Relaxed structures: Ti3GeO8

In Ti3GeO8, every Ti atom was replaced by Zr or Hf. Each began in the structure of Ti3GeO8, and the atoms and the lattice relaxed within its symmetry.

Ti3GeO8 (C2/m), relaxed in r2SCAN:
{"group": "C2/m", "cell": {"a": 9.094, "b": 5.881, "c": 4.55, "beta": 90.15}, "sites": [["Ge", "2a", 0, 0, 0], ["O", "4i", 0.1509, 0, 0.2955], ["O", "4i", 0.151, 0.5, 0.3093], ["O", "8j", 0.0964, 0.2426, 0.8072], ["Ti", "2b", 0, 0.5, 0], ["Ti", "4f", 0.25, 0.25, 0.5]]}

Zr3GeO8 (C2/m), relaxed in r2SCAN:
{"group": "C2/m", "cell": {"a": 9.419, "b": 6.36, "c": 4.779, "beta": 90.19}, "sites": [["Ge", "2a", 0, 0, 0], ["O", "4i", 0.1439, 0.5, 0.3244], ["O", "4i", 0.1496, 0, 0.2822], ["O", "8j", 0.0948, 0.228, 0.8154], ["Zr", "2b", 0, 0.5, 0], ["Zr", "4f", 0.25, 0.25, 0.5]]}

Hf3GeO8 (C2/m), relaxed in r2SCAN:
{"group": "C2/m", "cell": {"a": 9.393, "b": 6.298, "c": 4.753, "beta": 90.19}, "sites": [["Ge", "2a", 0, 0, 0], ["Hf", "2b", 0, 0.5, 0], ["Hf", "4f", 0.25, 0.25, 0.5], ["O", "4i", 0.1447, 0.5, 0.3219], ["O", "4i", 0.1494, 0, 0.2835], ["O", "8j", 0.0953, 0.2303, 0.8141]]}

Hf3GeO8 (C2/m), relaxed in PBEsol:
{"group": "C2/m", "cell": {"a": 9.395, "b": 6.291, "c": 4.75, "beta": 90.16}, "sites": [["Ge", "2a", 0, 0, 0], ["Hf", "2b", 0, 0.5, 0], ["Hf", "4f", 0.25, 0.25, 0.5], ["O", "4i", 0.145, 0.5, 0.3214], ["O", "4i", 0.1497, 0, 0.2848], ["O", "8j", 0.0955, 0.2314, 0.8138]]}

Hf3GeO8 (C2/m), held on the lattice of Ti3GeO8, relaxed in r2SCAN:
{"group": "C2/m", "cell": {"a": 9.092, "b": 5.881, "c": 4.551, "beta": 90.15}, "sites": [["Ge", "2a", 0, 0, 0], ["Hf", "2b", 0, 0.5, 0], ["Hf", "4f", 0.25, 0.25, 0.5], ["O", "4i", 0.1226, 0.5, 0.3608], ["O", "4i", 0.1255, 0, 0.3214], ["O", "8j", 0.1159, 0.2288, 0.8508]]}

Hf3GeO8 (C2/m), held on the lattice of Ti3GeO8, relaxed in PBEsol:
{"group": "C2/m", "cell": {"a": 9.097, "b": 5.866, "c": 4.551, "beta": 90.15}, "sites": [["Ge", "2a", 0, 0, 0], ["Hf", "2b", 0, 0.5, 0], ["Hf", "4f", 0.25, 0.25, 0.5], ["O", "4i", 0.1213, 0.5, 0.3632], ["O", "4i", 0.1241, 0, 0.3255], ["O", "8j", 0.1176, 0.2296, 0.8536]]}
